Crystal record: Ca2GeSe3 (P-3m1)

Ca2GeSe3 was derived from Ca2SnSe3 (P-3m1) by replacing Sn by Ge.

Method
VASP relaxed the cell in r2SCAN, with PBE PAW potentials (Ca_sv, Ge_d, Se), a 500 eV cutoff, Gaussian smearing of 0.02 eV. A copy was also relaxed with the hybrid HSE06 (VASP), PBEsol (VASP) and the machine-learned potential PET-OMAD-S.

Computing times, on virtual CPUs of a shared Intel Xeon server
Method | k-points | One run
r2SCAN (VASP) | 7×7×3 | not given
PBEsol (VASP) | 7×7×3 | not given
rSCAN (GPAW) | 7×7×3 | 2.7 min on 2 CPUs
OFR2 (VASP) | 7×7×3 | not given
DSH (VASP) | 4×4×2 | not given
HSE06 (VASP) | 4×4×2 | not given
PET-OMAD-S | n/a | under 1 s on 1 CPU
One run is the wall time to compute the 6-atom cell from scratch, at fixed geometry with those k-points, plus any analysis of its bands, orbitals and charges, which differs between methods. One run of DSH (VASP) leaves out the run for its permittivity. Semilocal runs correct the energies, forces and stresses of HSE06 (VASP) for a coarse k-mesh, and a single run's time leaves them out.

The HSE06 k-mesh is coarse, which can put its gap about 0.05 eV off.

Properties
Property | r2SCAN | HSE06 | PBEsol | PET-OMAD-S
Band gap (eV) | 1.85 | 2.19 | 1.46 | n/a
Formation energy (eV/atom) | −1.546 | −1.481 | −1.397 | −1.403
Volume per atom (Å³) | 25.15 | 25.11 | 24.32 | 24.28
Mean static permittivity | n/a | n/a | 34.3 | n/a
Bulk modulus (GPa) | n/a | n/a | 56 | 52
Harmonic-mean electron mass (m_e) | 0.274 | 0.258 | 0.233 | n/a

In r2SCAN the gap is direct; the valence edge is mainly Se p and Ge s; the conduction edge is mainly Ge p and Se s.

Stability
At 0 K, r2SCAN finds it unstable, with imaginary vibration at the zone centre (down to 34i cm⁻¹), though PBEsol finds no imaginary vibration at the zone centre.

Structure
data_Ca2GeSe3
_symmetry_space_group_name_H-M 'P-3m1'
_symmetry_Int_Tables_number 164
_cell_length_a 4.141
_cell_length_b 4.141
_cell_length_c 10.164
_cell_angle_alpha 90
_cell_angle_beta 90
_cell_angle_gamma 120
loop_
_atom_site_label
_atom_site_fract_x
_atom_site_fract_y
_atom_site_fract_z
Ca1 0.3333 0.6667 0.3296
Se1 0 0 0.5
Se2 0.6667 0.3333 0.1578
Ge1 0 0 0

Ca has 6 Se at 2.95 to 2.96 Å; Ge has 6 Se at 2.88 Å.